Relaxed structures: Sb2Se3

Sheets with different numbers of (100) layers were taken from layered Sb2Se3, stacked as in the bulk. Each sheet stands free in vacuum, and its atoms and in-plane lattice relaxed.

A sheet of Sb2Se3 (Pnma), 4 layers, relaxed in PBE+D3(BJ):
40
Lattice="11.2764 0 0 0 3.9852 0 0 0 35.5953" pbc="T T F"
Se 9.086 2.989 6.352
Se 6.124 0.996 7.274
Sb 10.753 0.996 7.266
Se 1.543 2.989 8.38
Sb 7.386 2.989 8.565
Sb 3.681 0.996 9.283
Se 9.737 0.996 9.657
Se 5.096 2.989 10.499
Sb 0.418 2.989 10.763
Se 2.239 0.996 11.563
Se 7.917 2.989 12.314
Sb 6.126 0.996 13.088
Se 10.716 0.996 13.345
Se 4.164 2.989 14.214
Sb 9.373 2.989 14.617
Sb 1.951 0.996 15.101
Se 7.185 0.996 15.508
Se 0.625 2.989 16.38
Sb 5.217 2.989 16.632
Se 3.428 0.996 17.4
Se 9.066 2.989 18.195
Sb 10.856 0.996 18.963
Se 6.263 0.996 19.215
Se 1.547 2.989 20.087
Sb 7.589 2.989 20.495
Sb 3.734 0.996 20.978
Se 9.802 0.996 21.382
Se 5.078 2.989 22.251
Sb 0.488 2.989 22.507
Se 2.278 0.996 23.281
Se 7.877 2.989 24.032
Sb 6.056 0.996 24.832
Se 10.734 0.996 25.097
Se 4.099 2.989 25.938
Sb 9.319 2.989 26.312
Sb 1.748 0.996 27.03
Se 7.181 0.996 27.215
Se 0.486 2.989 28.321
Sb 5.115 2.989 28.33
Se 3.448 0.996 29.243
